Crystal record: Fe3AsO4F3 (R3)

The starting structure is that of Sn3PO4F3 (R3), with Sn replaced by Fe, and P replaced by As.

VASP relaxed the atoms and the lattice in PBE+U, with PBE PAW potentials (O, F, Fe_pv, As), a 520 eV cutoff, Gaussian smearing of 0.05 eV, U = 5.3 eV on Fe d and 3×4×4 k-points along the computed cell's own vectors. r2SCAN was run once at that geometry, with no U, from the same starting spins. The spins are collinear and spin–orbit coupling is left out, so no moment has an orbital part. An atom's moment is the part within a sphere round it, so the atoms' moments needn't add up to the cell's. In a test, such moments on V to Ni lay typically 0.2 to 0.4 μB from measured ordered moments. In a test, a search of spin orders like the one below ended with antiparallel spins for three in four known antiferromagnets, and with parallel ones for seven in eight ferromagnets.

Computing times, on virtual CPUs of a shared server
Method | k-points | Work | Runs | Total CPU time
PBE+U (VASP) | 3×4×4 | 1 cell of 22 atoms, relaxed | 14 | 22 h
r2SCAN (VASP) | 3×4×4 | 1 cell of 22 atoms, fixed geometry | 1 | 2.8 h
A total includes any relaxation, mostly from another method's geometry, and further runs for band edges, spin states, other properties or references, whose cells and meshes can differ.

A machine-learned potential finds that the relaxed structure, once disturbed, distorts and gains about 20 meV per atom or more. The atoms moved far, or the cell changed much in shape, as it relaxed. So its bonds may not be those of the starting structure. The PBE+U formation energy is against the pure elements, each relaxed by the same method but with no U on Fe. It includes the fitted corrections of Wang et al. (2021) that the Materials Project uses: −0.687 eV for each O, −0.462 eV for each F and −2.256 eV for each Fe. In a test on known compounds, such values lay typically 0.05 eV per atom from measured enthalpies, and over 0.18 in one case of ten. It doesn't show whether the crystal is stable against other compounds.

Property | Method and value
Net spin moment of the 22-atom cell | PBE+U gives 0.00 μB, r2SCAN gives 0.00 μB
Formation energy | PBE+U gives −1.951 eV/atom
Volume | PBE+U gives 17.51 Å³ per atom

In PBE+U the state given has antiparallel spins that cancel, and a gap at the computed k-points. Its spins started with sizes of 5 μB on Fe. The cell was doubled to hold this order. The crystal was first relaxed from a start with parallel spins, and two other patterns of signs were then tried at that geometry. The lower lay 16 meV per atom of Fe below the first state, so it was relaxed in its turn and is the one given. The first had parallel spins, with a net moment of 24.00 μB for this cell. An order that wasn't tried may lie lower. The relaxation kept the symmetry of the atoms and their starting spins. Any distortions of under 0.02 Å were then averaged out.

The crystal is trigonal (R3). Its 22-atom cell in JSON:
{"lattice_angstrom": [[0.0, 0.0, -7.5163], [6.6631, -3.8469, -1.2527], [-6.6631, -3.8469, -1.2527]], "species": ["O", "O", "O", "O", "O", "O", "O", "O", "F", "F", "F", "F", "F", "F", "Fe", "Fe", "Fe", "Fe", "Fe", "Fe", "As", "As"], "fractional": [[0.7616, 0.0, 0.0], [0.9362, 0.2362, 0.2173], [0.5543, 0.9811, 0.7638], [0.5448, 0.7827, 0.0189], [0.2616, 0.0, 0.0], [0.4362, 0.2362, 0.2173], [0.0543, 0.9811, 0.7638], [0.0448, 0.7827, 0.0189], [0.982, 0.6015, 0.5017], [0.7329, 0.4983, 0.0999], [0.7828, 0.9001, 0.3985], [0.482, 0.6015, 0.5017], [0.2329, 0.4983, 0.0999], [0.2828, 0.9001, 0.3985], [0.6605, 0.3647, 0.2583], [0.7896, 0.7417, 0.1064], [0.8428, 0.8936, 0.6353], [0.1605, 0.3647, 0.2583], [0.2896, 0.7417, 0.1064], [0.3428, 0.8936, 0.6353], [0.513, 0.0, 0.0], [0.013, 0.0, 0.0]]}

Spin moments in μB, in the same order of atoms:
PBE+U: 0.01 0.00 0.00 0.00 −0.01 0.00 0.00 0.00 0.00 0.00 0.00 0.00 0.00 0.00 3.74 −3.74 3.74 −3.74 3.74 −3.74 0.00 0.00
r2SCAN: 0.02 0.01 0.00 0.01 −0.02 −0.01 0.00 −0.01 0.00 0.00 0.00 0.00 0.00 0.00 3.64 −3.63 3.63 −3.64 3.63 −3.63 0.00 0.00